Computed properties of Be3CuS4 (P-43m)

Be3CuS4 was modelled from BeS (F-43m) by replacing 25% of the Be by Cu in an ordered pattern.

Structure relaxed by r2SCAN in our DFT code. Also run on that structure: the hybrid HSE06 (our DFT code). Relaxed separately: PBEsol (our DFT code).

Computing times, on virtual CPUs of a shared AMD EPYC server
Method | k-points | One run
r2SCAN (our DFT code) | 8×8×8 | 36 s on 1 CPU
r2SCAN (VASP) | 8×8×8 | not given
PBEsol (our DFT code) | 8×8×8 | 23 s on 1 CPU
LAK (VASP) | 8×8×8 | not given
HSE06 (our DFT code) | 8×8×8 | 37 s on 6 CPUs
RPA@r2SCAN (VASP) | n/a | not given
One run is the wall time to compute the 8-atom cell from scratch, at fixed geometry with those k-points, plus any analysis of its bands, orbitals and charges, which differs between methods. The RPA's time for a cell covers about twenty starts of its program, on the primitive cell and several k-meshes, which count as one run.

The formation energy's elemental references include the S8 molecule. HSE06 tends to make a metal's bands too wide and its moments too large, so a GGA is often nearer to measurement. The density of states is a broadened average over interpolated bands, and can be 20% or more from the value at the Fermi level itself.

The crystal is cubic (P-43m). Its primitive cell in extended XYZ format, in Å:
8
Lattice="0 0 -4.9533 0 -4.9533 0 -4.9533 0 0" pbc="T T T"
Cu 0 0 0
Be -2.477 -2.477 0
Be -2.477 0 -2.477
Be 0 -2.477 -2.477
S -1.29 -1.29 -1.29
S -3.663 -3.663 -1.29
S -3.663 -1.29 -3.663
S -1.29 -3.663 -3.663

Property | Method and value
Formation energy (eV/atom) | r2SCAN gives −0.924, PBEsol gives −0.819
Volume per atom (Å³) | r2SCAN gives 15.19, PBEsol gives 14.87
Bulk modulus (GPa) | PBEsol gives 95
Density of states within 0.4 eV of E_F (states/eV per atom) | r2SCAN gives 0.52, HSE06 gives 0.47, PBEsol gives 0.51
Shear modulus (GPa) | PBEsol gives 25
Debye temperature from elasticity (K) | PBEsol gives 391

It has no band gap in r2SCAN, and the states at the Fermi level are mainly S p and Cu d. It has none in HSE06 either. GAM in the program VASP disagrees on the formation energy, giving −0.303 eV/atom.

At 0 K, PBEsol finds no imaginary vibration at the zone centre. Its r2SCAN energy of mixing from BeS and CuS in the F-43m structure is +82 meV/atom. The RPA's numerical error is about 5 meV per atom in a crystal with a clear gap and 15 in one without, or at times three times that, so it doesn't resolve smaller differences. In RPA@r2SCAN (VASP), at the r2SCAN geometry, this crystal's formation energy from the elements is −1.014 eV/atom, and its energy of mixing from BeS and CuS in the F-43m structure is 95.4 meV/atom.